Relaxed structures from a DFT study of Y on As's site in As2Se3 (P21/c)

They can include metastable forms and reference structures, such as a clean host or a free molecule. Learned potentials proposed many of the starting structures, and made any amorphous part.

A periodic cell (As47Se72Y), relaxed in r2SCAN+rVV10:
120
Lattice="0.1042 9.9959 12.0943 -0.1042 9.9959 -12.0943 -12.9675 9.9959 -0.0064" pbc="T T T"
Se -2.517 12.042 -10.639
Se -6.421 15.925 -10.233
As -11.334 18.038 -9.269
As -3.94 13.038 -8.919
Se -4.538 10.904 -7.953
Se -0.149 10.886 -7.984
Se -12.747 17.021 -7.533
Se -8.415 17.033 -7.508
Se -6.64 13.799 -7.205
Se -2.361 13.778 -7.248
As -5.99 11.72 -6.202
As -1.641 11.735 -6.23
As -10.355 21.769 -6.192
As -2.604 8.227 -5.985
As -11.384 18.273 -5.935
As -7.008 18.255 -5.911
Se -2.073 6.185 -4.865
Se -10.75 16.227 -4.87
Se -6.343 16.207 -4.863
Se -2.061 16.176 -4.861
Se -4.529 12.931 -4.555
Se -0.345 12.86 -4.615
Se -8.942 13.001 -4.587
Se -8.975 22.965 -4.57
Se -4.123 9.193 -4.263
Se -8.528 19.095 -4.195
Se -4.182 19.108 -4.191
Se -12.885 19.092 -4.137
As -0.495 6.948 -3.187
As -4.737 7.073 -3.17
As -0.482 16.949 -3.195
As -9.135 16.977 -3.215
As -4.764 16.99 -3.195
Y -2.168 11.447 -3.016
As -10.339 11.989 -2.861
As -6.078 12.006 -2.855
As -6.046 21.987 -2.854
As -10.405 21.94 -2.85
Se -2.299 4.106 -1.857
Se -2.328 14.033 -1.877
Se -10.927 14.104 -1.873
Se -6.614 14.122 -1.857
Se -11.027 24.04 -1.867
Se -6.196 8.012 -1.462
Se -1.911 7.963 -1.463
Se -10.523 17.976 -1.471
Se -6.197 17.978 -1.471
Se -1.866 17.993 -1.475
Se -0.125 1.216 -1.188
Se -0.115 11.043 -1.197
Se -8.739 11.212 -1.202
Se -4.489 11.196 -1.175
Se -8.788 21.194 -1.19
Se -4.466 21.208 -1.186
As -12.58 23.107 -0.202
As -3.82 3.266 -0.137
As -12.437 13.261 -0.146
As -8.129 13.263 -0.124
As -3.756 13.312 -0.149
As -8.173 23.255 -0.146
As -4.803 6.762 0.144
As -9.125 16.745 0.126
As -0.485 16.725 0.104
As -4.79 16.753 0.122
As -9.134 26.738 0.129
As -0.471 6.774 0.16
Se -12.801 28.782 1.145
Se -8.496 8.806 1.177
Se -4.152 8.815 1.192
Se -12.778 18.823 1.194
Se -8.496 18.8 1.182
Se -4.151 18.815 1.164
Se -11.021 12.029 1.424
Se -6.737 12.029 1.472
Se -2.398 12.012 1.466
Se -6.76 22.037 1.459
Se -11.044 22.052 1.466
Se -10.64 15.888 1.842
Se -1.987 15.906 1.845
Se -1.988 5.927 1.868
Se -6.294 15.916 1.856
Se -10.643 25.905 1.855
As -6.903 18.033 2.835
As -2.558 18.04 2.81
As -6.913 8.048 2.851
As -2.57 8.049 2.863
As -11.239 17.995 2.864
As -12.415 13.027 3.176
As -8.125 13.045 3.208
As -3.816 13.013 3.183
As -12.451 23.031 3.176
As -8.139 23.031 3.214
Se -8.711 10.922 4.187
Se -4.418 10.903 4.19
Se -0.072 10.918 4.198
Se -8.713 20.908 4.206
Se -3.981 7.033 4.58
Se -12.648 16.991 4.588
Se -8.289 17.023 4.585
Se -3.961 17.04 4.562
Se -10.836 13.822 4.818
Se -6.542 13.823 4.875
Se -2.254 13.803 4.862
Se -10.883 23.803 4.866
As -5.918 11.762 5.918
As -1.593 11.752 5.908
As -10.24 21.753 5.915
As -2.573 8.246 6.185
As -11.243 18.227 6.172
As -6.927 18.293 6.164
Se -10.587 16.175 7.226
Se -6.167 16.277 7.23
Se -4.519 12.991 7.518
Se -0.198 12.982 7.514
Se -12.741 19.067 7.901
Se -8.433 19.091 7.9
As -9.012 16.96 8.886
As -1.608 11.983 9.243
Se -6.539 14.105 10.231
Se -10.418 17.966 10.612

A periodic cell (As23Se36Y), relaxed in r2SCAN+rVV10:
60
Lattice="0 9.9959 0 0.1042 0 12.0943 12.9675 0 0.0064" pbc="T T T"
As 3.757 6.769 0.141
As 8.119 6.761 0.157
As 12.45 6.823 0.155
Se 4.409 8.822 1.187
Se 8.755 8.822 1.194
Se 0.111 8.89 1.184
Se 6.264 2.05 1.445
Se 10.627 2.022 1.439
Se 1.989 2.138 1.423
Se 2.188 5.937 1.82
Se 6.58 5.912 1.846
Se 10.943 5.936 1.851
As 5.983 8.027 2.844
As 10.353 8.058 2.84
As 1.641 8.056 2.852
As 9.17 3.011 3.126
As 0.615 3.098 3.146
As 4.891 3.062 3.218
Se 0.052 0.932 4.06
Se 8.551 0.881 4.11
Se 4.319 0.942 4.203
Se 0.251 7.002 4.573
Se 4.608 7.003 4.593
Se 8.967 7.006 4.564
Se 10.7 3.732 4.841
Se 2.211 3.863 4.812
Se 6.496 3.813 4.893
As 11.464 1.673 5.798
As 7.126 1.724 5.875
As 2.748 1.809 5.891
As 10.441 8.146 6.126
As 1.619 8.245 6.169
As 6.004 8.249 6.168
Se 2.255 6.21 7.244
Se 6.782 6.246 7.243
Se 10.958 6.104 7.257
Se 12.754 2.746 7.451
Se 4.16 3 7.51
Se 8.601 2.912 7.552
Se 8.915 9.159 7.825
Se 4.482 9.061 7.88
Se 0.104 9.034 7.967
As 12.502 6.887 8.948
As 3.868 6.955 8.897
As 8.312 7.043 8.941
Y 10.944 1.313 9.082
As 2.73 1.971 9.219
As 7.032 2.002 9.218
Se 10.817 3.961 10.182
Se 2.115 4.081 10.18
Se 6.53 4.12 10.22
Se 2.503 8.009 10.614
Se 6.833 7.991 10.628
Se 11.09 8.003 10.611
Se 13.056 1.06 10.871
Se 4.35 1.226 10.885
Se 8.618 1.183 10.914
As 0.534 3.151 11.828
As 4.972 3.276 11.94
As 9.359 3.3 11.917

A periodic cell (As47Se72Y), relaxed in r2SCAN+rVV10:
120
Lattice="0.1042 9.9959 12.0943 -0.1042 9.9959 -12.0943 -12.9675 9.9959 -0.0064" pbc="T T T"
Se -2.482 12.018 -10.663
Se -6.461 15.899 -10.249
As -11.373 18.028 -9.287
As -3.905 13.012 -8.94
Se -4.502 10.877 -7.972
Se -0.1 10.873 -8.01
Se -12.779 17.008 -7.546
Se -8.459 17.009 -7.52
Se -2.329 13.75 -7.266
Se -6.596 13.773 -7.222
As -1.605 11.706 -6.257
As -5.953 11.693 -6.218
As -10.318 21.765 -6.207
As -2.638 8.204 -5.997
As -11.415 18.262 -5.952
As -7.051 18.235 -5.927
Se -2.1 6.167 -4.874
Se -10.797 16.221 -4.875
Se -6.405 16.187 -4.868
Se -2.103 16.154 -4.867
Se -0.32 12.832 -4.635
Se -4.485 12.9 -4.576
Se -8.907 12.989 -4.606
Se -8.935 22.968 -4.592
Se -4.147 9.17 -4.27
Se -8.569 19.084 -4.212
Se -4.232 19.084 -4.205
Se -12.922 19.081 -4.149
As -0.531 6.939 -3.193
As -4.768 7.05 -3.181
As -0.525 16.936 -3.204
As -9.18 16.973 -3.22
As -4.816 16.966 -3.208
Y -2.124 11.402 -3.027
As -10.306 11.981 -2.879
As -6.034 11.98 -2.875
As -10.364 21.94 -2.87
As -6.013 21.976 -2.87
Se -2.272 4.093 -1.873
Se -2.288 14.001 -1.897
Se -10.89 14.099 -1.892
Se -6.57 14.098 -1.878
Se -10.983 24.038 -1.88
Se -6.224 8.001 -1.474
Se -1.944 7.969 -1.471
Se -10.56 17.977 -1.474
Se -6.236 17.961 -1.479
Se -1.911 17.981 -1.486
Se -0.087 1.208 -1.208
Se -0.047 11.034 -1.224
Se -8.707 11.198 -1.222
Se -4.449 11.172 -1.193
Se -8.75 21.185 -1.213
Se -4.431 21.189 -1.208
As -3.791 3.245 -0.153
As -12.404 13.255 -0.167
As -3.717 13.29 -0.168
As -12.537 23.096 -0.218
As -8.139 23.242 -0.16
As -8.092 13.248 -0.147
As -4.839 6.747 0.134
As -0.508 6.769 0.149
As -9.164 16.735 0.116
As -4.826 16.731 0.108
As -0.522 16.715 0.086
As -9.168 26.726 0.11
Se -12.846 28.771 1.132
Se -8.53 8.79 1.168
Se -4.196 8.796 1.192
Se -12.831 18.814 1.197
Se -8.53 18.786 1.177
Se -4.19 18.791 1.154
Se -10.984 12.023 1.401
Se -6.706 12.007 1.447
Se -2.358 11.986 1.443
Se -11.007 22.039 1.45
Se -6.729 22.015 1.44
Se -10.686 15.883 1.829
Se -6.333 15.896 1.841
Se -2.018 15.888 1.829
Se -10.685 25.896 1.833
Se -2.025 5.908 1.853
As -6.952 8.022 2.84
As -6.937 18.012 2.826
As -2.595 18.018 2.799
As -2.616 8.021 2.86
As -11.283 17.988 2.858
As -12.377 13.02 3.156
As -8.086 13.031 3.183
As -3.78 12.985 3.159
As -12.414 23.019 3.159
As -8.1 23.014 3.199
Se -8.677 10.914 4.17
Se -4.385 10.881 4.177
Se -0.037 10.907 4.185
Se -8.686 20.895 4.193
Se -4.023 6.997 4.575
Se -12.684 16.975 4.581
Se -8.323 17.004 4.575
Se -3.992 17.015 4.553
Se -10.791 13.816 4.794
Se -6.498 13.802 4.847
Se -2.224 13.782 4.838
Se -10.847 23.791 4.848
As -5.887 11.746 5.904
As -1.565 11.736 5.893
As -10.211 21.742 5.902
As -2.618 8.219 6.175
As -11.282 18.217 6.165
As -6.96 18.274 6.153
Se -10.628 16.166 7.22
Se -6.203 16.26 7.221
Se -4.486 12.976 7.499
Se -0.171 12.972 7.494
Se -12.788 19.054 7.888
Se -8.464 19.08 7.888
As -9.049 16.95 8.875
As -1.574 11.972 9.227
Se -6.501 14.094 10.217
Se -10.452 17.962 10.6

A periodic cell (As23Se36Y, charge +2), relaxed in r2SCAN+rVV10:
60
Lattice="0 9.9959 0 0.1042 0 12.0943 12.9675 0 0.0064" pbc="T T T"
As 8.044 6.815 0.141
As 3.712 6.865 0.105
As 12.381 6.913 0.138
Se 8.701 8.836 1.228
Se 4.367 8.885 1.2
Se 12.929 8.908 1.284
Se 6.315 2.145 1.473
Se 2.139 1.814 1.611
Se 10.613 1.988 1.579
Se 10.89 5.924 1.79
Se 2.135 5.997 1.772
Se 6.497 5.96 1.825
As 1.617 8.089 2.85
As 10.267 8.001 2.864
As 5.923 8.062 2.859
As 0.565 2.938 3.147
As 9.149 3.027 3.247
As 4.99 3.156 3.272
Se 12.944 0.826 4.173
Se 8.553 0.886 4.2
Se 4.394 1.026 4.247
Se 8.893 6.895 4.566
Se 0.249 7.024 4.575
Se 4.521 7.022 4.576
Se 2.113 3.848 4.761
Se 10.764 3.752 4.902
Se 6.586 3.869 4.953
As 7.121 1.744 5.937
As 11.438 1.677 5.862
As 2.767 1.842 5.897
As 10.365 8.06 6.101
As 1.603 8.312 6.133
As 5.917 8.262 6.154
Se 2.164 6.301 7.247
Se 10.943 6.089 7.317
Se 6.627 6.267 7.284
Se 12.777 2.649 7.548
Se 4.154 3.057 7.514
Se 8.657 2.901 7.61
Se 8.79 9.119 7.746
Se 4.414 9.169 7.847
Se 13.029 9.126 7.999
Y 10.826 1.047 8.801
As 3.802 7.08 8.885
As 12.477 6.98 8.952
As 8.173 7.061 8.956
As 7.072 2.049 9.289
As 2.752 2.106 9.276
Se 2.134 4.336 10.036
Se 11.246 3.632 10.274
Se 6.623 4.195 10.258
Se 2.439 8.128 10.612
Se 6.761 8.084 10.639
Se 11.048 8.159 10.59
Se 8.729 1.208 10.914
Se 4.406 1.367 10.901
As 0.372 3.884 11.613
Se 0.753 1.55 11.9
As 9.517 3.247 12.021
As 5.048 3.399 11.972

A periodic cell (As23Se36Y, charge +2), relaxed in HSE06:
60
Lattice="0 9.9959 0 0.1042 0 12.0943 12.9675 0 0.0064" pbc="T T T"
As 0.83 3.59 0.033
As 3.783 6.858 0.117
As 12.453 6.958 0.091
As 8.1 6.754 0.164
Se 0.033 9.011 1.129
Se 8.727 8.787 1.221
Se 4.464 8.864 1.199
Se 6.291 2.078 1.528
Se 2.077 2.165 1.486
Se 10.486 2.027 1.588
Se 6.547 5.924 1.829
Se 11.008 6.008 1.774
Se 2.18 6.091 1.778
As 10.335 8.044 2.837
As 1.623 8.211 2.768
As 5.983 8.017 2.86
As 0.623 3.089 3.228
As 9.05 3.043 3.269
As 4.93 3.099 3.291
Se 0.061 0.922 4.078
Se 8.481 0.895 4.171
Se 4.305 0.993 4.257
Se 9.002 6.903 4.523
Se 0.296 7.131 4.508
Se 4.561 7.026 4.565
Se 10.702 3.712 4.883
Se 2.166 3.863 4.885
Se 6.489 3.782 5.001
As 11.428 1.637 5.759
As 7.066 1.662 5.94
As 2.733 1.806 5.932
As 10.425 8.036 6.1
As 5.971 8.214 6.144
As 1.634 8.322 6.143
Se 2.193 6.298 7.236
Se 11.036 6.057 7.259
Se 6.679 6.219 7.255
Se 12.676 2.567 7.517
Se 8.613 2.755 7.598
Se 4.145 2.963 7.562
Se 8.83 9.016 7.732
Se 4.482 9.086 7.84
Se 0.086 9.076 7.964
Y 10.799 0.969 8.805
As 12.54 6.937 8.916
As 3.84 7.022 8.863
As 8.231 6.967 8.925
As 7.034 1.904 9.267
As 2.816 2.017 9.334
Se 6.616 4.045 10.233
Se 2.32 4.173 10.272
Se 10.998 3.517 10.371
Se 11.075 8.059 10.531
Se 6.83 7.943 10.622
Se 2.531 8.076 10.6
Se 8.608 1.028 10.921
Se 4.412 1.256 10.966
Se 12.488 1.856 11.089
As 9.229 3.078 12.04
As 5.074 3.309 11.983

A periodic cell (As23Se36Y, charge +1, net moment 1 μB), relaxed in HSE06:
60
Lattice="0 9.9959 0 0.1042 0 12.0943 12.9675 0 0.0064" pbc="T T T"
As 3.765 6.811 0.124
As 8.117 6.765 0.148
As 12.465 6.91 0.109
Se 0.088 8.96 1.145
Se 4.437 8.832 1.187
Se 8.742 8.802 1.202
Se 6.266 2.092 1.476
Se 10.577 2.065 1.5
Se 2.032 2.154 1.452
Se 6.567 5.934 1.816
Se 2.168 6.035 1.782
Se 10.995 6 1.795
As 5.986 8.024 2.84
As 1.652 8.145 2.8
As 10.347 8.062 2.826
As 9.129 3.041 3.186
As 0.632 3.106 3.179
As 4.916 3.086 3.253
Se 0.06 0.947 4.052
Se 8.53 0.91 4.12
Se 4.321 0.977 4.223
Se 9.006 6.959 4.53
Se 0.29 7.092 4.526
Se 4.6 7.019 4.565
Se 2.195 3.854 4.844
Se 10.71 3.718 4.861
Se 6.495 3.79 4.942
As 11.452 1.65 5.754
As 7.108 1.688 5.886
As 2.741 1.798 5.892
As 10.439 8.087 6.11
As 5.993 8.219 6.151
As 1.628 8.292 6.154
Se 6.736 6.228 7.243
Se 2.219 6.264 7.231
Se 11 6.082 7.254
Se 12.723 2.615 7.479
Se 4.132 2.941 7.539
Se 8.606 2.805 7.569
Se 4.488 9.06 7.847
Se 8.875 9.07 7.762
Se 0.097 9.051 7.956
Y 10.855 1.113 8.899
As 12.521 6.92 8.919
As 3.85 6.985 8.863
As 8.275 7.003 8.92
As 7.042 1.937 9.243
As 2.763 1.965 9.278
Se 10.963 3.654 10.229
Se 2.173 4.081 10.223
Se 6.567 4.063 10.216
Se 2.527 8.031 10.595
Se 6.848 7.963 10.613
Se 11.102 8.045 10.555
Se 8.617 1.103 10.911
Se 4.374 1.241 10.923
Se 12.715 1.363 11.031
As 9.352 3.183 11.919
As 5.016 3.295 11.941
As 0.69 3.332 11.975

A periodic cell (As23Se36Y), relaxed in HSE06:
60
Lattice="0 9.9959 0 0.1042 0 12.0943 12.9675 0 0.0064" pbc="T T T"
As 3.733 6.771 0.181
As 8.077 6.792 0.183
As 12.386 6.79 0.179
Se 0.073 8.831 1.205
Se 4.354 8.821 1.217
Se 8.72 8.834 1.22
Se 1.983 2.104 1.436
Se 6.269 2.084 1.466
Se 10.623 2.051 1.461
Se 2.174 5.941 1.848
Se 6.54 5.974 1.867
Se 10.864 5.962 1.868
As 1.607 8.04 2.869
As 5.939 8.072 2.865
As 10.303 8.072 2.86
As 9.204 3.034 3.156
As 0.634 3.079 3.158
As 4.914 3.077 3.235
Se 8.583 0.933 4.149
Se 0.057 0.951 4.108
Se 4.36 0.971 4.233
Se 0.233 7.013 4.594
Se 4.597 7.055 4.616
Se 8.929 7.056 4.591
Se 2.224 3.844 4.81
Se 10.736 3.765 4.849
Se 6.515 3.83 4.89
As 11.489 1.728 5.818
As 2.781 1.814 5.895
As 7.142 1.761 5.888
As 1.584 8.232 6.199
As 10.395 8.174 6.161
As 5.963 8.274 6.212
Se 10.89 6.137 7.279
Se 2.219 6.212 7.271
Se 6.748 6.284 7.27
Se 12.798 2.789 7.454
Se 4.16 2.973 7.53
Se 8.593 2.925 7.563
Se 4.422 9.04 7.908
Se 8.899 9.165 7.856
Se 0.076 9 7.987
As 3.828 6.941 8.913
As 12.443 6.879 8.96
As 8.268 7.074 8.962
Y 10.996 1.405 9.079
As 2.764 1.954 9.244
As 7.074 2.011 9.245
Se 2.145 4.027 10.242
Se 10.86 3.983 10.211
Se 6.548 4.104 10.257
Se 2.475 7.956 10.643
Se 11.082 7.976 10.643
Se 6.811 8.005 10.654
Se 0.103 1.019 10.877
Se 4.388 1.227 10.89
Se 8.663 1.216 10.919
As 0.548 3.103 11.852
As 4.985 3.266 11.948
As 9.391 3.31 11.926

A periodic cell (As23Se36Y, charge -2), relaxed in HSE06:
60
Lattice="0 9.9959 0 0.1042 0 12.0943 12.9675 0 0.0064" pbc="T T T"
As 12.31 6.793 0.149
As 3.747 6.738 0.197
As 7.929 6.671 0.187
Se 8.594 8.745 1.19
Se 0.06 8.813 1.188
Se 4.333 8.769 1.278
Se 1.962 2.006 1.391
Se 10.651 2.044 1.444
Se 6.382 2.022 1.451
Se 2.151 5.92 1.847
Se 10.838 5.971 1.888
Se 6.428 5.856 1.988
As 10.195 8.078 2.85
As 1.582 8.012 2.867
As 5.895 7.982 2.944
As 0.698 3.043 3.128
As 9.224 3.068 3.12
As 5.056 3.002 3.238
Se 0.043 0.958 4.105
Se 8.717 0.969 4.199
Se 4.556 0.906 4.368
Se 0.222 7.004 4.608
Se 4.534 7.067 4.717
Se 8.868 7.183 4.653
Se 2.33 3.772 4.753
Se 6.624 3.838 4.848
Se 10.779 3.858 4.768
As 11.495 1.829 5.783
As 2.868 1.761 5.895
As 7.286 1.776 5.95
As 1.581 8.209 6.22
As 10.392 8.4 6.155
As 5.944 8.312 6.268
Se 10.796 6.269 7.238
Se 2.216 6.182 7.284
Se 12.854 2.866 7.402
Se 6.621 6.235 7.357
Se 4.17 2.975 7.546
Se 8.648 3.145 7.544
Se 9.038 9.564 7.69
Se 0.074 9.019 7.987
Se 4.392 9.052 7.958
Y 10.933 1.483 8.888
As 3.829 6.918 8.926
As 12.342 6.895 8.931
As 8.148 6.767 9.039
As 7.144 2.206 9.227
As 2.793 1.937 9.264
Se 10.949 4.006 10.225
Se 2.124 3.995 10.259
Se 6.611 4.256 10.341
Se 10.964 7.93 10.642
Se 6.711 7.843 10.682
Se 2.47 7.919 10.672
Se 12.986 0.988 10.786
Se 4.433 1.188 10.87
Se 8.702 1.275 10.854
As 0.502 3.026 11.828
As 9.45 3.331 11.914
As 5.059 3.204 11.989

A periodic cell (As23Se36Y, charge +2), relaxed in DD-RSH-CAM:
60
Lattice="0 9.9959 0 0.1042 0 12.0943 12.9675 0 0.0064" pbc="T T T"
As 0.83 3.59 0.031
As 3.783 6.86 0.118
As 12.454 6.96 0.092
As 8.1 6.756 0.165
Se 0.032 9.013 1.13
Se 8.726 8.788 1.223
Se 4.463 8.865 1.201
Se 6.29 2.076 1.528
Se 2.075 2.163 1.485
Se 10.486 2.026 1.586
Se 6.547 5.926 1.829
Se 11.008 6.009 1.774
Se 2.179 6.094 1.777
As 10.333 8.044 2.838
As 1.621 8.212 2.769
As 5.982 8.017 2.861
As 0.623 3.09 3.227
As 9.051 3.042 3.269
As 4.931 3.1 3.291
Se 0.058 0.924 4.079
Se 8.482 0.896 4.171
Se 4.305 0.995 4.256
Se 9.003 6.9 4.522
Se 0.297 7.13 4.508
Se 4.562 7.024 4.565
Se 10.702 3.714 4.882
Se 2.166 3.864 4.884
Se 6.489 3.783 5
As 11.429 1.642 5.761
As 7.066 1.663 5.939
As 2.732 1.808 5.931
As 10.425 8.032 6.099
As 5.972 8.211 6.145
As 1.633 8.321 6.144
Se 2.192 6.298 7.237
Se 11.037 6.054 7.26
Se 6.679 6.218 7.256
Se 12.678 2.567 7.519
Se 8.614 2.753 7.599
Se 4.144 2.964 7.56
Se 8.832 9.014 7.73
Se 4.483 9.085 7.84
Se 0.084 9.075 7.964
Y 10.797 0.967 8.804
As 12.539 6.937 8.916
As 3.838 7.022 8.864
As 8.231 6.967 8.926
As 7.035 1.903 9.266
As 2.817 2.017 9.334
Se 6.615 4.043 10.233
Se 2.322 4.172 10.273
Se 10.999 3.512 10.37
Se 11.077 8.061 10.531
Se 6.831 7.945 10.623
Se 2.533 8.078 10.6
Se 8.608 1.026 10.919
Se 4.413 1.256 10.965
Se 12.487 1.858 11.089
As 9.228 3.076 12.039
As 5.074 3.308 11.982

A periodic cell (As23Se36Y, charge +1, net moment 1 μB), relaxed in DD-RSH-CAM:
60
Lattice="0 9.9959 0 0.1042 0 12.0943 12.9675 0 0.0064" pbc="T T T"
As 3.765 6.814 0.125
As 8.117 6.767 0.149
As 12.465 6.913 0.11
Se 0.087 8.961 1.147
Se 4.436 8.833 1.189
Se 8.741 8.803 1.203
Se 6.265 2.091 1.476
Se 10.577 2.065 1.499
Se 2.03 2.152 1.451
Se 6.567 5.936 1.816
Se 2.167 6.037 1.782
Se 10.995 6.002 1.795
As 5.985 8.024 2.84
As 1.651 8.145 2.801
As 10.345 8.062 2.827
As 9.131 3.04 3.185
As 0.632 3.107 3.178
As 4.917 3.087 3.252
Se 8.531 0.911 4.12
Se 0.059 0.95 4.053
Se 4.32 0.979 4.223
Se 9.006 6.956 4.53
Se 0.292 7.09 4.527
Se 4.601 7.017 4.565
Se 2.195 3.855 4.842
Se 10.71 3.72 4.86
Se 6.496 3.791 4.941
As 11.454 1.655 5.756
As 7.108 1.69 5.885
As 2.74 1.8 5.891
As 10.439 8.083 6.11
As 5.994 8.217 6.152
As 1.628 8.291 6.155
Se 6.737 6.227 7.244
Se 2.218 6.264 7.233
Se 10.999 6.079 7.256
Se 12.725 2.616 7.481
Se 4.131 2.942 7.538
Se 8.606 2.804 7.57
Se 4.489 9.058 7.847
Se 8.878 9.068 7.761
Se 0.095 9.05 7.956
Y 10.854 1.111 8.899
As 12.52 6.919 8.919
As 3.849 6.985 8.864
As 8.274 7.003 8.921
As 7.042 1.937 9.243
As 2.765 1.965 9.277
Se 10.96 3.656 10.226
Se 2.172 4.078 10.222
Se 6.567 4.061 10.216
Se 2.529 8.033 10.596
Se 6.85 7.965 10.613
Se 11.104 8.047 10.555
Se 8.618 1.102 10.909
Se 4.374 1.24 10.923
Se 12.718 1.358 11.03
As 9.353 3.182 11.917
As 5.015 3.293 11.941
As 0.687 3.329 11.972

A periodic cell (As23Se36Y), relaxed in DD-RSH-CAM:
60
Lattice="0 9.9959 0 0.1042 0 12.0943 12.9675 0 0.0064" pbc="T T T"
As 3.733 6.773 0.182
As 8.077 6.794 0.184
As 12.386 6.793 0.18
Se 0.072 8.833 1.206
Se 4.354 8.823 1.218
Se 8.72 8.835 1.221
Se 1.981 2.102 1.435
Se 10.621 2.05 1.46
Se 6.268 2.083 1.466
Se 2.174 5.943 1.848
Se 6.54 5.976 1.867
Se 10.865 5.964 1.868
As 1.605 8.041 2.869
As 5.938 8.073 2.865
As 10.301 8.072 2.86
As 9.205 3.035 3.155
As 0.635 3.08 3.157
As 4.915 3.077 3.235
Se 8.583 0.934 4.149
Se 0.057 0.953 4.109
Se 4.36 0.973 4.232
Se 0.235 7.012 4.595
Se 4.598 7.054 4.617
Se 8.93 7.054 4.591
Se 2.224 3.845 4.809
Se 10.736 3.766 4.848
Se 6.515 3.83 4.888
As 11.49 1.732 5.818
As 2.781 1.816 5.894
As 7.141 1.763 5.887
As 1.584 8.23 6.2
As 10.394 8.172 6.161
As 5.962 8.272 6.213
Se 10.889 6.136 7.281
Se 2.219 6.211 7.272
Se 6.749 6.283 7.271
Se 12.798 2.791 7.455
Se 4.159 2.975 7.529
Se 8.592 2.925 7.563
Se 4.422 9.039 7.908
Se 8.901 9.163 7.855
Se 0.075 8.998 7.986
As 3.827 6.941 8.914
As 12.442 6.878 8.961
As 8.267 7.074 8.963
Y 10.995 1.401 9.076
As 2.765 1.953 9.243
As 7.073 2.011 9.245
Se 2.144 4.025 10.241
Se 10.863 3.98 10.211
Se 6.548 4.103 10.257
Se 2.477 7.958 10.643
Se 11.084 7.977 10.644
Se 6.813 8.006 10.655
Se 0.103 1.018 10.875
Se 4.388 1.226 10.889
Se 8.665 1.216 10.916
As 0.548 3.101 11.851
As 4.985 3.264 11.947
As 9.391 3.309 11.925

A periodic cell (As23Se36Y, charge -2), relaxed in DD-RSH-CAM:
60
Lattice="0 9.9959 0 0.1042 0 12.0943 12.9675 0 0.0064" pbc="T T T"
As 3.745 6.74 0.199
As 7.932 6.676 0.189
As 12.31 6.796 0.151
Se 8.594 8.748 1.192
Se 0.059 8.816 1.19
Se 4.332 8.771 1.279
Se 1.961 2.002 1.39
Se 10.649 2.043 1.444
Se 6.381 2.022 1.451
Se 2.15 5.923 1.848
Se 10.838 5.973 1.888
Se 6.428 5.859 1.986
As 1.58 8.014 2.868
As 5.892 7.982 2.945
As 10.193 8.078 2.851
As 0.701 3.042 3.127
As 9.225 3.068 3.122
As 5.057 3.006 3.238
Se 0.042 0.96 4.107
Se 8.72 0.969 4.203
Se 4.559 0.907 4.372
Se 0.224 7.003 4.608
Se 4.534 7.064 4.718
Se 8.867 7.18 4.652
Se 2.331 3.771 4.752
Se 6.627 3.84 4.844
Se 10.779 3.86 4.768
As 11.497 1.834 5.786
As 2.869 1.761 5.895
As 7.283 1.775 5.947
As 1.581 8.208 6.221
As 10.39 8.394 6.155
As 5.941 8.313 6.267
Se 10.796 6.264 7.239
Se 2.215 6.181 7.285
Se 12.854 2.87 7.404
Se 6.624 6.238 7.354
Se 4.169 2.976 7.546
Se 8.648 3.139 7.544
Se 9.033 9.553 7.692
Se 0.07 9.016 7.986
Se 4.391 9.049 7.959
Y 10.932 1.48 8.884
As 3.827 6.916 8.928
As 12.34 6.893 8.931
As 8.15 6.773 9.037
As 7.143 2.207 9.228
As 2.793 1.938 9.263
Se 10.953 4.003 10.226
Se 2.123 3.993 10.259
Se 6.61 4.255 10.34
Se 10.965 7.93 10.643
Se 6.715 7.846 10.68
Se 2.47 7.92 10.673
Se 12.986 0.987 10.783
Se 4.432 1.187 10.868
Se 8.705 1.276 10.851
As 0.501 3.023 11.826
As 9.452 3.329 11.914
As 5.059 3.201 11.989
